Relaxed structures: Ga3PAsSb

In Ga3PAsSb, every Ga atom was replaced by Al or In. Each began in the structure of Ga3PAsSb, and the atoms and the lattice relaxed within its symmetry.

Ga3PAsSb (Imm2), relaxed in revPBE (GPAW):
{"group": "Imm2", "cell": {"a": 4.161, "b": 4.162, "c": 17.611}, "sites": [["As", "2a", 0, 0, 0.589], ["Ga", "2b", 0, 0.5, 0.0076], ["Ga", "2b", 0, 0.5, 0.322], ["Ga", "2b", 0, 0.5, 0.6703], ["P", "2a", 0, 0, 0.2461], ["Sb", "2a", 0, 0, 0.9149]]}

Ga3PAsSb (Imm2), relaxed in r2SCAN+D3(BJ) (VASP):
{"group": "Imm2", "cell": {"a": 4.05, "b": 4.05, "c": 17.142}, "sites": [["As", "2b", 0, 0.5, 0.9107], ["Ga", "2a", 0, 0, 0.3296], ["Ga", "2a", 0, 0, 0.6787], ["Ga", "2a", 0, 0, 0.9916], ["P", "2b", 0, 0.5, 0.2543], ["Sb", "2b", 0, 0.5, 0.5851]]}

Ga3PAsSb (Imm2), relaxed in PBE+D3 (SIESTA):
{"group": "Imm2", "cell": {"a": 4.12, "b": 4.122, "c": 17.42}, "sites": [["As", "2b", 0, 0.5, 0.5895], ["Ga", "2a", 0, 0, 0.0078], ["Ga", "2a", 0, 0, 0.3214], ["Ga", "2a", 0, 0, 0.6707], ["P", "2b", 0, 0.5, 0.246], ["Sb", "2b", 0, 0.5, 0.9147]]}

Al3PAsSb (Imm2), relaxed in revPBE (GPAW):
{"group": "Imm2", "cell": {"a": 4.138, "b": 4.14, "c": 17.53}, "sites": [["Al", "2b", 0, 0.5, 0.0086], ["Al", "2b", 0, 0.5, 0.3206], ["Al", "2b", 0, 0.5, 0.6707], ["As", "2a", 0, 0, 0.5899], ["P", "2a", 0, 0, 0.2455], ["Sb", "2a", 0, 0, 0.9147]]}

Al3PAsSb (Imm2), relaxed in PBE+D3 (SIESTA):
{"group": "Imm2", "cell": {"a": 4.113, "b": 4.115, "c": 17.395}, "sites": [["Al", "2b", 0, 0.5, 0.0088], ["Al", "2b", 0, 0.5, 0.3204], ["Al", "2b", 0, 0.5, 0.6708], ["As", "2a", 0, 0, 0.5901], ["P", "2a", 0, 0, 0.2454], ["Sb", "2a", 0, 0, 0.9146]]}

In3PAsSb (Imm2), relaxed in revPBE (GPAW):
{"group": "Imm2", "cell": {"a": 4.451, "b": 4.451, "c": 18.851}, "sites": [["As", "2a", 0, 0, 0.5891], ["In", "2b", 0, 0.5, 0.0076], ["In", "2b", 0, 0.5, 0.322], ["In", "2b", 0, 0.5, 0.6704], ["P", "2a", 0, 0, 0.2461], ["Sb", "2a", 0, 0, 0.9148]]}

In3PAsSb (Imm2), relaxed in r2SCAN+D3(BJ) (VASP):
{"group": "Imm2", "cell": {"a": 4.359, "b": 4.36, "c": 18.441}, "sites": [["As", "2b", 0, 0.5, 0.5892], ["In", "2a", 0, 0, 0.008], ["In", "2a", 0, 0, 0.3218], ["In", "2a", 0, 0, 0.6702], ["P", "2b", 0, 0.5, 0.2458], ["Sb", "2b", 0, 0.5, 0.9149]]}

In3PAsSb (Imm2), relaxed in PBE+D3 (SIESTA):
{"group": "Imm2", "cell": {"a": 4.424, "b": 4.424, "c": 18.654}, "sites": [["As", "2b", 0, 0.5, 0.5892], ["In", "2a", 0, 0, 0.0076], ["In", "2a", 0, 0, 0.322], ["In", "2a", 0, 0, 0.6704], ["P", "2b", 0, 0.5, 0.2461], ["Sb", "2b", 0, 0.5, 0.9148]]}

Al3PAsSb (Imm2), held on the lattice of Ga3PAsSb, relaxed in PBE (VASP):
{"group": "Imm2", "cell": {"a": 4.12, "b": 4.121, "c": 17.441}, "sites": [["Al", "2a", 0, 0, 0.009], ["Al", "2a", 0, 0, 0.3202], ["Al", "2a", 0, 0, 0.6707], ["As", "2b", 0, 0.5, 0.5901], ["P", "2b", 0, 0.5, 0.2453], ["Sb", "2b", 0, 0.5, 0.9147]]}

Al3PAsSb (Imm2), held on the lattice of Ga3PAsSb, relaxed in revPBE (GPAW):
{"group": "Imm2", "cell": {"a": 4.161, "b": 4.162, "c": 17.611}, "sites": [["Al", "2b", 0, 0.5, 0.0086], ["Al", "2b", 0, 0.5, 0.3207], ["Al", "2b", 0, 0.5, 0.6707], ["As", "2a", 0, 0, 0.5898], ["P", "2a", 0, 0, 0.2455], ["Sb", "2a", 0, 0, 0.9147]]}

Al3PAsSb (Imm2), held on the lattice of Ga3PAsSb, relaxed in PBE+D3 (SIESTA):
{"group": "Imm2", "cell": {"a": 4.12, "b": 4.122, "c": 17.419}, "sites": [["Al", "2b", 0, 0.5, 0.0087], ["Al", "2b", 0, 0.5, 0.3204], ["Al", "2b", 0, 0.5, 0.6708], ["As", "2a", 0, 0, 0.5901], ["P", "2a", 0, 0, 0.2454], ["Sb", "2a", 0, 0, 0.9146]]}
